Crystal record: Au2SiSTe2 (I4mm)

Au2SiSTe2 was derived from In2GeSTe2 (I4mm; itself made from InTe by substitution) by replacing Ge by Si, then replacing In by Au.

PBEsol: plane-wave DFT (VASP), gave the structure
PET-OMat-S: machine-learned potential, relaxed for itself

Computing times, on virtual CPUs of a shared AMD EPYC server
Method | k-points | One run
PBEsol (VASP) | 9×9×9 | 4 min on 1 CPU
OFR2 (VASP) | 9×9×9 | 2.4 min on 4 CPUs
PET-OMat-S | n/a | under 1 s on 1 CPU
One run is the wall time to compute the 6-atom cell from scratch, at fixed geometry with those k-points, plus any analysis of its bands, orbitals and charges, which differs between methods.

A machine-learned potential finds that this structure, once disturbed, distorts and gains at least 60 meV per atom. In a related crystal, the density of states at E_F still moved on a denser k-mesh. The formation energy's elemental references include the S8 molecule. The density of states is a broadened average over interpolated bands, and can be 20% or more from the value at the Fermi level itself.

data_Au2SiSTe2
_symmetry_space_group_name_H-M 'I4mm'
_symmetry_Int_Tables_number 107
_cell_length_a 3.832
_cell_length_b 3.832
_cell_length_c 18.274
_cell_angle_alpha 90
_cell_angle_beta 90
_cell_angle_gamma 90
loop_
_atom_site_label
_atom_site_fract_x
_atom_site_fract_y
_atom_site_fract_z
S1 0 0 0.8486
Si1 0 0 0.9666
Au1 0 0 0.3384
Au2 0 0 0.6572
Te1 0 0 0.1891
Te2 0 0 0.5002

At 0 K, PET-OMat-S finds it unstable, with imaginary vibration in a supercell of 24 atoms (down to 125i cm⁻¹). In PBEsol it is unstable against its elements.

Property | PBEsol | PET-OMat-S
Formation energy (eV/atom) | 0.037 | 0.054
Volume per atom (Å³) | 22.36 | 23.39
Bulk modulus (GPa) | n/a | 57
Density of states at E_F (states/eV per atom) | 0.45 | n/a

It has no band gap in PBEsol. r2SCAN in the program VASP has no result, as it relaxes the parent to another structure.